Relaxed structures: GeSb2Te4

In GeSb2Te4, one Ge atom in 4 was replaced by V, Mo or Ru. All runs used one cell of 28 atoms, in which the atoms and the lattice relaxed.

GeSb2Te4 (R3m), relaxed in vdW-DF3-opt1 (Quantum ESPRESSO):
{"group": "R3m", "cell": {"a": 4.228, "c": 42.203}, "sites": [["Ge", "3a", 0, 0, 0.0043], ["Sb", "3a", 0, 0, 0.2466], ["Sb", "3a", 0, 0, 0.4847], ["Te", "3a", 0, 0, 0.1103], ["Te", "3a", 0, 0, 0.3714], ["Te", "3a", 0, 0, 0.6216], ["Te", "3a", 0, 0, 0.8662]]}

V substituting for Ge in GeSb2Te4 (R3m), 1 in 4, spin-polarized, relaxed in r2SCAN+rVV10 (our DFT code):
{"group": "R3m", "cell": {"a": 8.412, "c": 42.673}, "sites": [["Ge", "9b", 0.1692, 0.3384, 0.3391], ["Sb", "3a", 0, 0, 0.2373], ["Sb", "3a", 0, 0, 0.4796], ["Sb", "9b", 0.0002, 0.5001, 0.4862], ["Sb", "9b", 0.1697, 0.3395, 0.5831], ["Te", "3a", 0, 0, 0.1124], ["Te", "3a", 0, 0, 0.3712], ["Te", "3a", 0, 0, 0.6226], ["Te", "3a", 0, 0, 0.8671], ["Te", "9b", 0.0067, 0.5034, 0.6233], ["Te", "9b", 0.1691, 0.3382, 0.1997], ["Te", "9b", 0.1699, 0.3398, 0.444], ["Te", "9b", 0.1722, 0.3445, 0.702], ["V", "3a", 0, 0, 0.998]]}

V substituting for Ge in GeSb2Te4 (R3m), 1 in 4, spin-polarized, relaxed in rVV10 (our DFT code):
{"group": "R3m", "cell": {"a": 8.604, "c": 42.87}, "sites": [["Ge", "9b", 0.0032, 0.5016, 0.4931], ["Sb", "3a", 0, 0, 0.0211], ["Sb", "3a", 0, 0, 0.2616], ["Sb", "9b", 0.0058, 0.5029, 0.2508], ["Sb", "9b", 0.1667, 0.3335, 0.3485], ["Te", "3a", 0, 0, 0.127], ["Te", "3a", 0, 0, 0.3893], ["Te", "3a", 0, 0, 0.6334], ["Te", "3a", 0, 0, 0.8779], ["Te", "9b", 0.003, 0.5015, 0.6336], ["Te", "9b", 0.0055, 0.5028, 0.3908], ["Te", "9b", 0.0177, 0.5089, 0.1302], ["Te", "9b", 0.1726, 0.3453, 0.2093], ["V", "3a", 0, 0, 0.5007]]}

Mo substituting for Ge in GeSb2Te4 (R3m), 1 in 4, spin-polarized, relaxed in r2SCAN+rVV10 (our DFT code):
{"group": "R3m", "cell": {"a": 8.443, "c": 42.491}, "sites": [["Ge", "9b", 0.0008, 0.5004, 0.4949], ["Mo", "3a", 0, 0, 0.5023], ["Sb", "3a", 0, 0, 0.0197], ["Sb", "3a", 0, 0, 0.2635], ["Sb", "9b", 0.0039, 0.502, 0.2506], ["Sb", "9b", 0.1671, 0.3343, 0.3474], ["Te", "3a", 0, 0, 0.1288], ["Te", "3a", 0, 0, 0.3875], ["Te", "3a", 0, 0, 0.6325], ["Te", "3a", 0, 0, 0.8776], ["Te", "9b", 0.0067, 0.5034, 0.6332], ["Te", "9b", 0.0088, 0.5044, 0.3891], ["Te", "9b", 0.0137, 0.5069, 0.1316], ["Te", "9b", 0.1728, 0.3457, 0.209]]}

Mo substituting for Ge in GeSb2Te4 (R3m), 1 in 4, spin-polarized, relaxed in rVV10 (our DFT code):
{"group": "R3m", "cell": {"a": 8.624, "c": 42.903}, "sites": [["Ge", "9b", 0.0004, 0.5002, 0.9935], ["Mo", "3a", 0, 0, 0.001], ["Sb", "3a", 0, 0, 0.5218], ["Sb", "3a", 0, 0, 0.7631], ["Sb", "9b", 0.0045, 0.5023, 0.7508], ["Sb", "9b", 0.1673, 0.3346, 0.8487], ["Te", "3a", 0, 0, 0.133], ["Te", "3a", 0, 0, 0.3779], ["Te", "3a", 0, 0, 0.6271], ["Te", "3a", 0, 0, 0.8889], ["Te", "9b", 0.0046, 0.5023, 0.1332], ["Te", "9b", 0.0079, 0.504, 0.8907], ["Te", "9b", 0.0191, 0.5095, 0.6303], ["Te", "9b", 0.1745, 0.3489, 0.7084]]}

Ru substituting for Ge in GeSb2Te4 (R3m), 1 in 4, relaxed in r2SCAN+rVV10 (our DFT code) (doubtful):
{"group": "R3m", "cell": {"a": 8.333, "c": 42.785}, "sites": [["Ge", "9b", 0.0048, 0.5024, 0.4942], ["Ru", "3a", 0, 0, 0.5024], ["Sb", "3a", 0, 0, 0.0222], ["Sb", "3a", 0, 0, 0.2647], ["Sb", "9b", 0.0001, 0.5, 0.0142], ["Sb", "9b", 0.008, 0.504, 0.2494], ["Te", "3a", 0, 0, 0.1288], ["Te", "3a", 0, 0, 0.3886], ["Te", "3a", 0, 0, 0.6332], ["Te", "3a", 0, 0, 0.8768], ["Te", "9b", 0.0068, 0.5034, 0.634], ["Te", "9b", 0.0096, 0.5048, 0.3904], ["Te", "9b", 0.0255, 0.5127, 0.1324], ["Te", "9b", 0.1798, 0.3596, 0.2065]]}

Ru substituting for Ge in GeSb2Te4 (R3m), 1 in 4, relaxed in rVV10 (our DFT code):
{"group": "R3m", "cell": {"a": 8.541, "c": 42.955}, "sites": [["Ge", "9b", 0.1685, 0.337, 0.8403], ["Ru", "3a", 0, 0, 0.4986], ["Sb", "3a", 0, 0, 0.7373], ["Sb", "3a", 0, 0, 0.9777], ["Sb", "9b", 0.167, 0.334, 0.318], ["Sb", "9b", 0.1703, 0.3406, 0.0831], ["Te", "3a", 0, 0, 0.1225], ["Te", "3a", 0, 0, 0.3662], ["Te", "3a", 0, 0, 0.6098], ["Te", "3a", 0, 0, 0.8728], ["Te", "9b", 0.0275, 0.5138, 0.1267], ["Te", "9b", 0.1685, 0.3369, 0.6995], ["Te", "9b", 0.1707, 0.3413, 0.9417], ["Te", "9b", 0.1813, 0.3625, 0.2025]]}

Ru substituting for Ge in GeSb2Te4 (R3m), 1 in 4, relaxed in vdW-DF3-opt1 (Quantum ESPRESSO):
{"group": "R3m", "cell": {"a": 8.337, "c": 42.052}, "sites": [["Ge", "9b", 0.1683, 0.3366, 0.339], ["Ru", "3a", 0, 0, 0.9989], ["Sb", "3a", 0, 0, 0.2408], ["Sb", "3a", 0, 0, 0.4794], ["Sb", "9b", 0.1669, 0.3339, 0.818], ["Sb", "9b", 0.1692, 0.3385, 0.5825], ["Te", "3a", 0, 0, 0.109], ["Te", "3a", 0, 0, 0.3726], ["Te", "3a", 0, 0, 0.6236], ["Te", "3a", 0, 0, 0.8666], ["Te", "9b", 0.0237, 0.5118, 0.6271], ["Te", "9b", 0.1688, 0.3377, 0.1998], ["Te", "9b", 0.1708, 0.3416, 0.4411], ["Te", "9b", 0.1806, 0.3612, 0.7022]]}
